Crystal record: FeTl2V2O8 (P4bm)

The starting structure is that of V3Tl2O8 (P4bm), with the V on one of its sites replaced by Fe.

Method
VASP relaxed the atoms and the lattice in PBE+U, with PBE PAW potentials (O, V_pv, Fe_pv, Tl_d), a 520 eV cutoff, Gaussian smearing of 0.05 eV, U = 3.25 eV on V d, U = 5.3 eV on Fe d and 3×3×4 k-points along the computed cell's own vectors. r2SCAN was run once at that geometry, with no U, from the same starting spins. The spins are collinear and spin–orbit coupling is left out, so no moment has an orbital part. An atom's moment is the part within a sphere round it, so the atoms' moments needn't add up to the cell's. In a test, such moments on V to Ni lay typically 0.2 to 0.4 μB from measured ordered moments. In a test, a search of spin orders like the one below ended with antiparallel spins for three in four known antiferromagnets, and with parallel ones for seven in eight ferromagnets.

Computing times, on virtual CPUs of a shared Intel Xeon server
Method | k-points | Work | Runs | Total CPU time
PBE+U (VASP) | 3×3×4 | 1 cell of 26 atoms, relaxed | 6 | 3 h
r2SCAN (VASP) | 3×3×4 | 1 cell of 26 atoms, fixed geometry | 1 | 92 min
A total includes any relaxation, mostly from another method's geometry, and further runs for band edges, spin states, other properties or references, whose cells and meshes can differ.

A machine-learned potential finds that the relaxed structure, once disturbed, distorts and gains about 43 meV per atom or more. The PBE+U formation energy is against the pure elements, each relaxed by the same method but with no U on V or Fe. It includes the fitted corrections of Wang et al. (2021) that the Materials Project uses: −0.687 eV for each O, −1.700 eV for each V and −2.256 eV for each Fe. In a test on known compounds, such values lay typically 0.05 eV per atom from measured enthalpies, and over 0.18 in one case of ten. It doesn't show whether the crystal is stable against other compounds.

Structure
The crystal is tetragonal (P4bm). Its 26-atom cell in fractional coordinates:
a, b, c = 9.075, 9.075, 5.676 Å; α, β, γ = 90°, 90°, 90°
O 0 0.5 0.3959
O 0.5 0 0.3959
O 0.6373 0.1373 0.9972
O 0.3627 0.8627 0.9972
O 0.1373 0.3627 0.9972
O 0.8627 0.6373 0.9972
O 0.0874 0.1929 0.4058
O 0.9126 0.8071 0.4058
O 0.1929 0.9126 0.4058
O 0.4126 0.6929 0.4058
O 0.8071 0.0874 0.4058
O 0.5874 0.3071 0.4058
O 0.3071 0.4126 0.4058
O 0.6929 0.5874 0.4058
O 0 0 0.0232
O 0.5 0.5 0.0232
V 0.635 0.135 0.2917
V 0.365 0.865 0.2917
V 0.135 0.365 0.2917
V 0.865 0.635 0.2917
Fe 0 0 0.3166
Fe 0.5 0.5 0.3166
Tl 0.1753 0.6753 0.7602
Tl 0.8247 0.3247 0.7602
Tl 0.6753 0.8247 0.7602
Tl 0.3247 0.1753 0.7602

Spin moments in μB, in the same order of atoms:
PBE+U: 0.00 0.00 −0.01 −0.01 −0.01 −0.01 0.02 0.02 0.02 0.02 0.02 0.02 0.02 0.02 0.03 0.03 0.08 0.08 0.08 0.08 3.68 3.68 0.00 0.00 0.00 0.00
r2SCAN: 0.00 0.00 0.00 0.00 0.00 0.00 0.05 0.05 0.05 0.05 0.05 0.05 0.05 0.05 0.22 0.22 0.07 0.07 0.07 0.07 3.27 3.27 0.00 0.00 0.00 0.00

Results
Property | Method and value
Net spin moment of the 26-atom cell | PBE+U gives 8.00 μB, r2SCAN gives 7.99 μB
Formation energy | PBE+U gives −1.811 eV/atom
Volume | PBE+U gives 17.98 Å³ per atom

In PBE+U the state given has parallel spins, and a gap at the computed k-points. Its spins started with sizes of 3 μB on V and 5 μB on Fe. The crystal was first relaxed from a start with parallel spins, and one other pattern of signs was then tried at that geometry. The first state is the one given. The other had antiparallel spins that cancel, and lay 2 meV per atom of Fe above it. So small a difference leaves the true order open. The relaxation kept the symmetry of the atoms and their starting spins. Any distortions of under 0.02 Å were then averaged out.